ZrNbGe2Si2 (C2)

ZrNbGe2Si2 was built from ZrTiGe2Si2 (C2; itself made from TiSi2 by substitution) by replacing Ti by Nb.

The geometry is from PBEsol (Quantum ESPRESSO, 50 Ry cutoff) under symmetry constraints. Values from the machine-learned potential MACE-MPA-0 and PBE (VASP) follow a separate relaxation.

Computing times, on virtual CPUs of a shared server
Method | k-points | One run
PBEsol (Quantum ESPRESSO) | 10×10×9 | 2.7 min on 8 CPUs
PBE (VASP) | 10×10×9 | not given
r2SCAN (VASP) | 10×10×9 | not given
MACE-MPA-0 | n/a | under 1 s on 1 CPU
One run is the wall time to compute the 6-atom cell from scratch, at fixed geometry with those k-points, plus any analysis of its bands, orbitals and charges, which differs between methods.

The density of states is a broadened average over interpolated bands, and can be 20% or more from the value at the Fermi level itself.

Property | PBEsol | MACE-MPA-0 | PBE
Formation energy (eV/atom) | −0.577 | −0.456 | −0.475
Volume per atom (Å³) | 15.93 | 16.34 | 16.55
Bulk modulus (GPa) | n/a | 163 | n/a
Density of states at E_F (states/eV per atom) | 0.25 | n/a | 0.27

It has no band gap in PBEsol, and the states at the Fermi level are mainly Nb d and Zr d.

At 0 K, MACE-MPA-0 finds no imaginary vibration in a supercell of 48 atoms.

The crystal is monoclinic (C2). Its primitive cell in POSCAR format:
ZrNbGe2Si2
1.0
2.5062 -4.2988 -0.0006
2.5062 4.2988 -0.0006
-2.507 0 4.4369
Si Nb Ge Zr
2 1 2 1
Direct
0.1562 0.8438 0
0.0952 0.9048 0.5
0.5021 0.4979 0
0.8391 0.1609 0
0.4089 0.5911 0.5
0.7485 0.2515 0.5